Relaxed structures: Ge3Sn

In Ge3Sn, one Ge atom in 24 (next to 2 Ge and 2 Sn) was replaced by Ga or As. All runs used one cell of 32 atoms, in which the atoms and the lattice relaxed.

Ga substituting for Ge (next to 2 Ge and 2 Sn) in Ge3Sn (C2/m), 1 in 24, relaxed in PBEsol:
32
Lattice="0 -8.2819 0 -7.1896 4.141 0.0031 0.0924 -4.141 -13.7778" pbc="T T T"
Sn -2.207 -8.282 -13.321
Sn -2.194 -4.141 -13.343
Ge -6.015 -6.22 -13.237
Ge -6.015 -2.062 -13.237
Ge -2.31 -8.282 -10.692
Ge -5.947 -6.205 -10.737
Ge -2.317 -4.141 -10.73
Ge -5.947 -2.076 -10.737
Ge -4.708 -4.141 -9.957
Ge -1.149 -10.361 -9.929
Ge -4.715 -8.282 -9.928
Ge -1.149 -6.202 -9.929
Ga -4.604 -4.141 -7.51
Ge -4.682 0 -7.417
Sn -1.23 -6.183 -7.297
Sn -1.23 -2.099 -7.297
Ge -2.464 -8.282 -6.371
Sn -5.814 -6.153 -6.444
Sn -5.814 -2.129 -6.444
Ge -2.493 -4.141 -6.314
Ge -2.4 0 -3.856
Ge -2.388 -4.141 -3.832
Ge -5.953 -2.06 -3.832
Ge -5.953 2.06 -3.832
Ge -1.157 -6.213 -3.053
Ge -4.792 -4.141 -3.06
Ge -1.157 -2.069 -3.053
Ge -4.787 0 -3.042
Ge -1.098 -6.207 -0.553
Ge -1.098 -2.075 -0.553
Sn -4.886 -4.141 -0.442
Sn -4.888 0 -0.419

As substituting for Ge (next to 2 Ge and 2 Sn) in Ge3Sn (C2/m), 1 in 24, relaxed in PBEsol:
32
Lattice="0 -8.3206 0 -7.2131 4.1603 -0.0071 0.0732 -4.1603 -13.7527" pbc="T T T"
Sn -2.23 -8.321 -13.348
Sn -2.247 -4.16 -13.321
Ge -6.043 -6.242 -13.226
Ge -6.043 -2.079 -13.226
Ge -2.334 -8.321 -10.727
Ge -5.987 -6.257 -10.717
Ge -2.331 -4.16 -10.692
Ge -5.987 -2.064 -10.717
Ge -1.173 -10.394 -9.958
Ge -1.173 -6.247 -9.958
Ge -4.75 -4.16 -9.975
Ge -4.726 -8.321 -9.949
As -4.679 -4.16 -7.403
Ge -4.619 0 -7.445
Sn -1.282 -6.265 -7.341
Sn -1.282 -2.056 -7.341
Sn -5.905 -6.3 -6.429
Sn -5.905 -2.021 -6.429
Ge -2.462 -8.321 -6.306
Ge -2.428 -4.16 -6.325
Ge -2.389 -4.16 -3.81
Ge -5.967 -2.086 -3.802
Ge -2.402 0 -3.803
Ge -5.967 2.086 -3.802
Ge -4.791 -4.16 -3.056
Ge -4.805 0 -3.058
Ge -1.159 -6.246 -3.036
Ge -1.159 -2.075 -3.036
Ge -1.097 -6.248 -0.529
Ge -1.097 -2.072 -0.529
Sn -4.906 -4.16 -0.431
Sn -4.915 0 -0.432
